Relaxed structures: PbBr2

In a sheet of PbBr2, a fraction x of the Br atoms was replaced by Cl. Every composition used one cell of 9 atoms with 6 of these sites, and the atoms and the in-plane lattice relaxed.

A sheet of Pb3Br4Cl2, relaxed in PBE (GPAW):
9
Lattice="-0.0002 7.6975 0 -6.6664 -3.8486 0 0 0 16.3626" pbc="T T F"
Br -2.203 1.294 6.492
Br -4.444 5.11 6.492
Cl -0.019 5.142 6.727
Pb -6.655 -1.264 8.181
Pb -2.222 -1.283 8.181
Pb -4.455 2.547 8.181
Cl -4.426 -0.011 9.636
Br 0 0.022 9.871
Br -2.241 3.838 9.871

A sheet of PbBrCl, relaxed in PBE (GPAW):
9
Lattice="0 7.6661 0 -6.6394 -3.8331 0 0 0 16.3347" pbc="T T F"
Br 0 5.088 6.441
Cl -4.408 -2.544 6.676
Cl -2.231 1.289 6.676
Pb -2.213 -1.265 8.14
Pb 0 2.531 8.14
Pb -4.426 2.568 8.14
Cl 0 7.644 9.608
Br -4.444 0.011 9.842
Br -2.195 3.844 9.842

A sheet of Pb3BrCl5, relaxed in PBE (GPAW):
9
Lattice="0 7.6064 0 -6.5873 -3.8032 0 0 0 16.2787" pbc="T T F"
Cl -4.41 -2.546 6.626
Cl -2.177 1.257 6.626
Cl 0 5.092 6.626
Pb -2.205 -1.273 8.112
Pb -4.382 2.53 8.112
Pb 0 2.547 8.112
Cl -4.392 0 9.602
Cl -2.196 3.803 9.602
Br 0 0 9.836

A sheet of PbCl2, relaxed in PBE (GPAW):
9
Lattice="0 7.5777 0 -6.5624 -3.7888 0 0 0 16.2508" pbc="T T F"
Cl -4.375 -2.526 6.626
Cl -2.187 1.263 6.626
Cl 0 5.052 6.626
Pb -2.187 -1.263 8.125
Pb -4.375 2.526 8.125
Pb 0 2.526 8.125
Cl -4.375 0 9.624
Cl 0 0 9.624
Cl -2.187 3.789 9.624
